Computed properties of Ce2PtRh5B2 (I4/mmm)

This crystal was modelled from CeRh3B (Pm-3m) by replacing 16.7% of the Rh by Pt in an ordered pattern.

PBEsol: plane-wave DFT (VASP), gave the structure
SevenNet-0: machine-learned potential, relaxed for itself
r2SCAN: meta-GGA DFT (GPAW), at the PBEsol geometry

Computing times, on virtual CPUs of a shared AMD EPYC server
Method | k-points | One run
PBEsol (VASP) | 7×7×7 | not given
r2SCAN (GPAW) | 7×7×7 | 7.6 min on 8 CPUs
SevenNet-0 | n/a | under 1 s on 1 CPU
One run is the wall time to compute the 10-atom cell from scratch, at fixed geometry with those k-points, plus any analysis of its bands, orbitals and charges, which differs between methods.

The density of states is a broadened average over interpolated bands, and can be 20% or more from the value at the Fermi level itself. The spins were started parallel, and another order may lie lower. A review of the runs doubts the density of states, as the average over energy may be far from the value at the Fermi level itself, and can even change the other way.

Formation energy (eV/atom): PBEsol gives −0.716, SevenNet-0 gives −0.791
Spin moment per atom (μB): PBEsol gives 0.10, r2SCAN gives 0.10
Volume per atom (Å³): PBEsol gives 14.87, SevenNet-0 gives 15.49
Bulk modulus (GPa): SevenNet-0 gives 190
Density of states within 0.4 eV of E_F (states/eV per atom): r2SCAN gives 2.00

It has no band gap in PBEsol, and the states at the Fermi level are mainly Ce f.

At 0 K, SevenNet-0 finds a vibration that is very soft or unstable. Its PBEsol energy of mixing from CeRh3B and CePt3B in the Pm-3m structure is −5 meV/atom.

Tetragonal, I4/mmm (No. 139), with a = 5.955 Å, c = 8.386 Å
B 4e (0, 0, 0.247)
Pt 2b (0, 0, 1/2)
Rh 2a (0, 0, 0), 8f (1/4, 1/4, 1/4)
Ce 4c (0, 1/2, 0)